Relaxed structures: SnCdS2

In SnCdS2, every Sn atom was replaced by Pt or Pb. Each began in the structure of SnCdS2, and the atoms and the lattice relaxed within its symmetry.

PbCdS2 (P4/mmm), held on the lattice of SnCdS2, relaxed in PBEsol (VASP):
{"group": "P4/mmm", "cell": {"a": 3.941, "c": 5.558}, "sites": [["Cd", "1a", 0, 0, 0], ["Pb", "1d", 0.5, 0.5, 0.5], ["S", "1b", 0, 0, 0.5], ["S", "1c", 0.5, 0.5, 0]]}
